Relaxed structures: SrMoO4

In SrMoO4, one Mo atom in 4 was replaced by Ag, Cd or Sn. All runs used one cell of 24 atoms, in which the atoms and the lattice relaxed.

Ag substituting for Mo in SrMoO4 (I41/a), 1 in 4, spin-polarized, relaxed in r2SCAN (VASP):
24
Lattice="-2.6502 -2.7592 -6.0478 2.6502 2.7592 -6.0478 5.3572 -5.5761 0" pbc="T T T"
Mo 2.659 -2.757 -12.07
O 3.91 -4.759 -10.081
O 0.87 -0.519 -9.702
Mo 2.693 -5.562 -9.06
Ag 2.664 -0.014 -9.047
Sr 0.014 -2.774 -8.891
O 3.018 -1.862 -8.615
O 3.488 -6.76 -8.025
O 1.898 -4.364 -8.025
O 4.851 -4.268 -7.086
O 0.845 -1.371 -6.837
Sr 2.812 -2.832 -6.104
Sr 7.874 -2.773 -6.104
Mo 0.019 -0.031 -6.023
O 3.984 -6.311 -5.197
O 1.401 -4.812 -5.197
O 4.074 -0.701 -4.959
O 1.255 0.672 -4.959
O 4.126 -3.605 -4.033
O 1.809 -2.269 -3.654
Sr 2.693 -5.562 -3.13
O -0.34 -0.926 -2.567
O 3.185 -4.096 -1.038
O 1.834 -1.417 -0.79

Cd substituting for Mo in SrMoO4 (I41/a), 1 in 4, spin-polarized, relaxed in r2SCAN (VASP):
24
Lattice="-2.7456 -2.7616 -6.1014 2.7456 2.7616 -6.1014 5.4904 -5.5224 0" pbc="T T T"
O 1.138 -0.919 -10.267
O 4.031 -4.791 -10.12
Mo 2.745 -5.523 -9.129
Sr 0 -2.761 -9.068
O 3.469 -6.812 -8.14
O 2.021 -4.233 -8.14
O 3.716 -1.565 -8.047
O 1.774 1.565 -8.047
O 4.867 -4.311 -7.132
O 0.863 -1.343 -7.077
Mo -0.046 -5.434 -6.115
Sr 2.863 -2.809 -6.097
Sr 8.118 -2.713 -6.097
Mo 0.046 -0.089 -6.115
O 4.21 -6.341 -5.173
O 1.28 -4.704 -5.173
O 4.249 -0.652 -5.041
O 1.242 0.652 -5.041
O 1.608 -1.843 -4.166
O 4.204 -3.492 -4.018
Sr 2.745 -5.523 -3.159
Cd 0 -2.761 -3.067
O 3.368 -3.973 -1.03
O 1.882 -1.419 -0.976

Sn substituting for Mo in SrMoO4 (I41/a), 1 in 4, spin-polarized, relaxed in r2SCAN (VASP):
24
Lattice="-2.6426 -2.7619 -5.9021 2.6426 2.7619 -5.9021 5.4237 -5.662 0" pbc="T T T"
O 4.006 -4.861 -9.819
O 1.422 -0.864 -9.823
Mo 2.746 -5.627 -8.828
Sn 2.677 -0.035 -8.412
O 3.57 -6.91 -7.898
O 1.923 -4.345 -7.898
O 3.775 -1.437 -7.678
O 1.58 1.367 -7.678
O 0.958 -1.214 -7.025
O 4.52 -4.357 -6.853
Mo 5.236 -0.162 -6.056
Mo 0.119 0.093 -6.056
Sr 2.8 -8.371 -5.926
Sr 2.693 -2.884 -5.926
O 4.409 -6.462 -5.015
O 1.084 -4.793 -5.015
O 4.067 -0.893 -4.945
O 1.287 0.824 -4.945
O 4.129 -3.632 -3.917
O 1.29 -1.967 -3.921
Sr 2.746 -5.627 -2.973
Sr 2.677 -0.035 -2.965
O 1.753 -1.617 -1.123
O 3.616 -4.136 -0.951
